Relaxed structures: KTl

The outermost plane of Tl on both faces of a (11-20) film of KTl was replaced by Ga, In or Hg. The film has 32 atoms in its cell. They relaxed, at the in-plane lattice that an earlier step gave it.

A (11-20) film of KTl, about 11 Å thick, relaxed in PBEsol:
32
Lattice="12.3876 0 0 0 9.2367 0 0 0 21.0097" pbc="T T F"
K 0.918 2.116 5.915
K 5.276 2.116 5.915
K 7.111 7.12 5.915
K 11.47 7.12 5.915
Tl 9.291 1.059 6.459
Tl 9.291 4.037 6.503
Tl 3.097 5.2 6.503
Tl 3.097 8.177 6.459
Tl 3.097 3.514 9.046
Tl 9.291 5.722 9.046
Tl 3.097 0.479 9.076
K 7.253 2.655 9.137
K 11.329 2.655 9.137
K 1.059 6.582 9.137
K 5.135 6.582 9.137
Tl 9.291 8.758 9.076
K 1.059 1.964 11.873
K 5.135 1.964 11.873
Tl 9.291 4.14 11.934
Tl 3.097 5.097 11.934
K 7.253 7.273 11.873
K 11.329 7.273 11.873
Tl 9.291 1.104 11.963
Tl 3.097 8.133 11.963
Tl 3.097 0.581 14.507
Tl 9.291 8.655 14.507
Tl 3.097 3.559 14.55
Tl 9.291 5.678 14.55
K 7.111 2.502 15.094
K 11.47 2.502 15.094
K 0.918 6.735 15.094
K 5.276 6.735 15.094

A (11-20) film of KTl, about 11 Å thick, relaxed in r2SCAN:
32
Lattice="12.3876 0 0 0 9.2367 0 0 0 21.0097" pbc="T T F"
K 0.901 2.141 5.859
K 5.293 2.141 5.859
K 7.094 7.095 5.859
K 11.487 7.095 5.859
Tl 9.291 1.029 6.402
Tl 3.097 8.208 6.402
Tl 9.291 4.007 6.47
Tl 3.097 5.23 6.47
Tl 3.097 0.497 9.046
Tl 3.097 3.537 9.021
Tl 9.291 5.699 9.021
Tl 9.291 8.74 9.046
K 7.236 2.621 9.126
K 11.346 2.621 9.126
K 1.042 6.616 9.126
K 5.152 6.616 9.126
K 1.042 1.997 11.883
K 5.152 1.997 11.883
K 7.236 7.239 11.883
K 11.346 7.239 11.883
Tl 9.291 1.081 11.989
Tl 9.291 4.122 11.964
Tl 3.097 5.115 11.964
Tl 3.097 8.156 11.989
Tl 3.097 0.611 14.539
Tl 9.291 8.625 14.539
Tl 3.097 3.59 14.608
Tl 9.291 5.647 14.608
K 7.094 2.477 15.151
K 11.487 2.477 15.151
K 0.901 6.76 15.151
K 5.293 6.76 15.151

A (11-20) film of KTl, about 11 Å thick, with Ga for the outermost Tl, relaxed in PBEsol:
32
Lattice="12.3876 0 0 0 9.2367 0 0 0 21.8152" pbc="T T F"
K 0.905 2.045 6.513
K 5.289 2.045 6.513
K 7.099 7.192 6.513
K 11.483 7.192 6.513
Tl 9.291 4.017 6.921
Tl 3.097 5.219 6.921
Ga 9.291 1.279 7.159
Ga 3.097 7.958 7.159
Tl 3.097 0.358 9.365
Tl 3.097 3.424 9.443
Tl 9.291 5.812 9.443
Tl 9.291 8.879 9.365
K 7.295 2.807 9.654
K 11.286 2.807 9.654
K 1.102 6.429 9.654
K 5.092 6.429 9.654
K 1.102 1.811 12.161
K 5.092 1.811 12.161
K 7.295 7.426 12.161
K 11.286 7.426 12.161
Tl 9.291 1.194 12.373
Tl 3.097 8.043 12.373
Tl 9.291 4.261 12.451
Tl 3.097 4.976 12.451
Ga 3.097 3.339 14.657
Ga 9.291 5.898 14.657
Tl 3.097 0.601 14.894
Tl 9.291 8.636 14.894
K 7.099 2.573 15.302
K 11.483 2.573 15.302
K 0.905 6.663 15.302
K 5.289 6.663 15.302

A (11-20) film of KTl, about 11 Å thick, with Ga for the outermost Tl, relaxed in r2SCAN:
32
Lattice="12.3876 0 0 0 9.2367 0 0 0 21.8152" pbc="T T F"
K 0.882 2.056 6.465
K 5.312 2.056 6.465
K 7.076 7.181 6.465
K 11.506 7.181 6.465
Tl 9.291 3.999 6.87
Tl 3.097 5.238 6.87
Ga 9.291 1.273 7.124
Ga 3.097 7.963 7.124
Tl 3.097 0.363 9.317
Tl 9.291 8.874 9.317
Tl 3.097 3.431 9.411
Tl 9.291 5.806 9.411
K 7.286 2.797 9.653
K 11.296 2.797 9.653
K 1.092 6.44 9.653
K 5.102 6.44 9.653
K 1.092 1.821 12.162
K 5.102 1.821 12.162
K 7.286 7.415 12.162
K 11.296 7.415 12.162
Tl 9.291 1.187 12.405
Tl 3.097 8.05 12.405
Tl 9.291 4.256 12.499
Tl 3.097 4.981 12.499
Ga 3.097 3.345 14.691
Ga 9.291 5.892 14.691
Tl 3.097 0.62 14.945
Tl 9.291 8.617 14.945
K 7.076 2.562 15.35
K 11.506 2.562 15.35
K 0.882 6.674 15.35
K 5.312 6.674 15.35

A (11-20) film of KTl, about 11 Å thick, with In for the outermost Tl, relaxed in PBEsol:
32
Lattice="12.3876 0 0 0 9.2367 0 0 0 21.8152" pbc="T T F"
K 0.919 2.049 6.38
K 5.274 2.049 6.38
K 7.113 7.187 6.38
K 11.468 7.187 6.38
In 9.291 1.165 6.944
Tl 9.291 4.085 6.918
Tl 3.097 5.152 6.918
In 3.097 8.071 6.944
Tl 3.097 0.396 9.448
Tl 9.291 8.841 9.448
Tl 3.097 3.444 9.455
Tl 9.291 5.792 9.455
K 7.258 2.753 9.581
K 11.323 2.753 9.581
K 1.065 6.484 9.581
K 5.129 6.484 9.581
K 1.065 1.865 12.234
K 5.129 1.865 12.234
K 7.258 7.371 12.234
K 11.323 7.371 12.234
Tl 9.291 1.174 12.36
Tl 9.291 4.223 12.367
Tl 3.097 5.014 12.367
Tl 3.097 8.063 12.36
Tl 3.097 0.534 14.897
In 3.097 3.453 14.871
In 9.291 5.784 14.871
Tl 9.291 8.703 14.897
K 7.113 2.569 15.435
K 11.468 2.569 15.435
K 0.919 6.668 15.435
K 5.274 6.668 15.435

A (11-20) film of KTl, about 11 Å thick, with In for the outermost Tl, relaxed in r2SCAN:
32
Lattice="12.3876 0 0 0 9.2367 0 0 0 21.8152" pbc="T T F"
K 0.898 2.083 6.305
K 5.296 2.083 6.305
K 7.092 7.154 6.305
K 11.489 7.154 6.305
In 9.291 1.134 6.9
Tl 9.291 4.053 6.873
Tl 3.097 5.184 6.873
In 3.097 8.103 6.9
Tl 3.097 0.425 9.412
Tl 3.097 3.479 9.427
Tl 9.291 5.758 9.427
Tl 9.291 8.812 9.412
K 7.239 2.714 9.567
K 11.342 2.714 9.567
K 1.046 6.523 9.567
K 5.148 6.523 9.567
K 1.046 1.904 12.248
K 5.148 1.904 12.248
K 7.239 7.332 12.248
K 11.342 7.332 12.248
Tl 9.291 1.14 12.388
Tl 9.291 4.193 12.403
Tl 3.097 5.043 12.403
Tl 3.097 8.097 12.388
Tl 3.097 0.566 14.943
In 3.097 3.485 14.915
In 9.291 5.752 14.915
Tl 9.291 8.671 14.943
K 7.092 2.535 15.51
K 11.489 2.535 15.51
K 0.898 6.701 15.51
K 5.296 6.701 15.51

A (11-20) film of KTl, about 11 Å thick, with Hg for the outermost Tl, relaxed in PBEsol (doubtful: the cells may differ in a second way, such as a distortion that only some of them made, so their differences needn't come from the stated change):
32
Lattice="12.3876 0 0 0 9.2367 0 0 0 21.8152" pbc="T T F"
K 0.974 2.616 6.446
K 5.22 2.616 6.446
K 7.167 6.62 6.446
K 11.414 6.62 6.446
Tl 9.291 3.497 6.781
Tl 3.097 5.74 6.781
Hg 9.291 0.56 7.107
Hg 3.097 8.677 7.107
Tl 3.097 1.329 9.423
Tl 9.291 7.908 9.423
Tl 3.097 4.392 9.513
Tl 9.291 4.845 9.513
K 7.295 1.77 9.578
K 11.287 1.77 9.578
K 1.101 7.466 9.578
K 5.093 7.466 9.578
K 1.101 2.848 12.237
K 5.093 2.848 12.237
K 7.295 6.389 12.237
K 11.287 6.389 12.237
Tl 9.291 0.227 12.302
Tl 3.097 9.01 12.302
Tl 9.291 3.289 12.392
Tl 3.097 5.947 12.392
Hg 3.097 4.059 14.708
Hg 9.291 5.178 14.708
Tl 3.097 1.121 15.034
Tl 9.291 8.115 15.034
K 7.167 2.002 15.369
K 11.414 2.002 15.369
K 0.974 7.235 15.369
K 5.22 7.235 15.369

A (11-20) film of KTl, about 11 Å thick, with Hg for the outermost Tl, relaxed in r2SCAN (doubtful: the cells may differ in a second way, such as a distortion that only some of them made, so their differences needn't come from the stated change):
32
Lattice="12.3876 0 0 0 9.2367 0 0 0 21.8152" pbc="T T F"
K 0.936 2.587 6.391
K 5.258 2.587 6.391
K 7.13 6.65 6.391
K 11.452 6.65 6.391
Tl 9.291 3.547 6.708
Tl 3.097 5.689 6.708
Hg 9.291 0.604 7.06
Hg 3.097 8.633 7.06
Tl 3.097 1.308 9.397
Tl 9.291 7.929 9.397
Tl 3.097 4.365 9.461
Tl 9.291 4.871 9.461
K 7.295 1.804 9.577
K 11.286 1.804 9.577
K 1.101 7.433 9.577
K 5.093 7.433 9.577
K 1.101 2.815 12.238
K 5.093 2.815 12.238
K 7.295 6.422 12.238
K 11.286 6.422 12.238
Tl 9.291 0.253 12.354
Tl 9.291 3.311 12.418
Tl 3.097 5.926 12.418
Tl 3.097 8.984 12.354
Hg 3.097 4.015 14.756
Hg 9.291 5.222 14.756
Tl 3.097 1.071 15.108
Tl 9.291 8.166 15.108
K 7.13 2.031 15.424
K 11.452 2.031 15.424
K 0.936 7.205 15.424
K 5.258 7.205 15.424
